Rb2LuScS4 (P2/m)

This crystal was derived from Rb2YScS4 (P2/m) by replacing Y by Lu.

The geometry is from r2SCAN (our DFT code, 500 eV cutoff) under symmetry constraints. Single-point runs followed with the hybrid HSE06 (our DFT code) and the hybrid DD-RSH-CAM+SOC (our DFT code). Values from PBEsol (our DFT code) follow a separate relaxation.

Computing times, on virtual CPUs of a shared AMD EPYC server
Method | k-points | One run
r2SCAN (our DFT code) | 4×6×3 | 45 s on 1 CPU
PBEsol (our DFT code) | 4×6×3 | 27 s on 1 CPU
r2SCAN+D3(BJ)-ATM (our DFT code) | 4×6×3 | 25 s on 1 CPU
mBEEF (VASP) | 4×6×3 | not given
HSE06 (our DFT code) | 2×4×2 | 49 s on 1 CPU
DD-RSH-CAM+SOC (our DFT code) | 2×4×2 | 5.6 min on 2 CPUs
One run is the wall time to compute the 8-atom cell from scratch, at fixed geometry with those k-points, plus any analysis of its bands, orbitals and charges, which differs between methods. One run of DD-RSH-CAM+SOC (our DFT code) leaves out the run for its permittivity.

The formation energy's elemental references include the S8 molecule. DD-RSH-CAM is a range-separated dielectric-dependent hybrid on PBE, with full exact exchange at short range and a share 1/ε∞ at long range. Its range is here the published mean, and isn't fitted. By the cell's electronic permittivity in r2SCAN, 1/ε∞ is 20.7%.

{"space_group": "P2/m (No. 10)", "abc_angstrom": [6.777, 3.915, 7.942], "angles": [90, 106.53, 90], "sites": [["S", "2m", 0.2358, 0, 0.6878], ["S", "2n", 0.2781, 0.5, 0.3152], ["Sc", "1g", 0.5, 0, 0.5], ["Rb", "1a", 0, 0, 0], ["Rb", "1e", 0.5, 0.5, 0], ["Lu", "1f", 0, 0.5, 0.5]]}

Rb has 6 S at 3.26 to 3.31 Å; Lu has 6 S at 2.69 to 2.70 Å; Sc has 6 S at 2.64 Å.

At 0 K, r2SCAN finds no imaginary vibration at the zone centre.

Property | Method and value
Band gap (eV) | r2SCAN gives 2.29, HSE06 gives 2.96, PBEsol gives 1.77, DD-RSH-CAM+SOC gives 3.67
Formation energy (eV/atom) | r2SCAN gives −2.074, PBEsol gives −1.825
Volume per atom (Å³) | r2SCAN gives 25.25, PBEsol gives 24.38
Mean static permittivity | r2SCAN gives 12.4, PBEsol gives 13.7
Bulk modulus (GPa) | PBEsol gives 50
Harmonic-mean hole mass (m_e) | r2SCAN gives 0.53, PBEsol gives 0.47

In r2SCAN the gap is direct; the valence edge is mainly S p; the conduction edge is mainly Sc d.